Crystal record: Zr5TiO3 (P31m)

Zr5TiO3 was modelled from Ti2O (P-3m1) by replacing 83.3% of the Ti by Zr in an ordered pattern.

r2SCAN: meta-GGA DFT (our DFT code), gave the structure
PBEsol: plane-wave DFT (our DFT code), relaxed for itself
SevenNet-0: machine-learned potential, relaxed for itself
EV93: DFT with a GGA for band gaps (VASP), at the r2SCAN geometry

Computing times, on virtual CPUs of a shared AMD EPYC server
Method | k-points | One run
r2SCAN (our DFT code) | 7×7×7 | 72 s on 1 CPU
PBEsol (our DFT code) | 7×7×7 | 33 s on 1 CPU
EV93 (VASP) | 7×7×7 | not given
SCAN (VASP) | 7×7×7 | not given
SevenNet-0 | n/a | under 1 s on 1 CPU
PBEsol+DMFT (w2dynamics) | 6×8×8 | not given
One run is the wall time to compute the 9-atom cell from scratch, at fixed geometry with those k-points, plus any analysis of its bands, orbitals and charges, which differs between methods. DMFT's k-points and times are for primitive cells, which can have fewer atoms, and one run covers its bands and all the iterations of its loop.

EV93 is Engel and Vosko's GGA, whose exchange was fitted to atoms' potentials and not to energies. The density of states is a broadened average over interpolated bands, and can be 20% or more from the value at the Fermi level itself.

{"space_group": "P31m (No. 157)", "abc_angstrom": [5.589, 5.589, 5.148], "angles": [90, 90, 120], "sites": [["O", "3c", 0, 0.6768, 0.9947], ["Zr", "3c", 0, 0.3288, 0.2625], ["Zr", "2b", 0.3333, 0.6667, 0.7443], ["Ti", "1a", 0, 0, 0.7397]]}

At 0 K, r2SCAN finds no imaginary vibration at the zone centre. Its r2SCAN energy of mixing from Ti2O and Zr2O in the P-3m1 structure is +37 meV/atom.

Formation energy (eV/atom): r2SCAN gives −1.896, PBEsol gives −1.824, SevenNet-0 gives −1.762
Volume per atom (Å³): r2SCAN gives 15.47, PBEsol gives 15.12, SevenNet-0 gives 14.94
Bulk modulus (GPa): PBEsol gives 175, SevenNet-0 gives 201
Density of states within 0.4 eV of E_F (states/eV per atom): r2SCAN gives 0.33, PBEsol gives 0.42, EV93 gives 0.38
Shear modulus (GPa): PBEsol gives 89, SevenNet-0 gives 39
Debye temperature from elasticity (K): PBEsol gives 489, SevenNet-0 gives 327

It has no band gap in r2SCAN, and the states at the Fermi level are mainly Zr d and Ti d. Dynamical mean-field theory (PBEsol+DMFT in w2dynamics; U = 4.6 eV and J = 0.57 eV on Ti d; a static U of 8 eV on O p) describes the paramagnet at 600 K. Such results depend on U and J, and some true Mott insulators stay metals. The paramagnet is a Fermi liquid. It has a mass enhancement of 1.0 and no large unscreened d moment.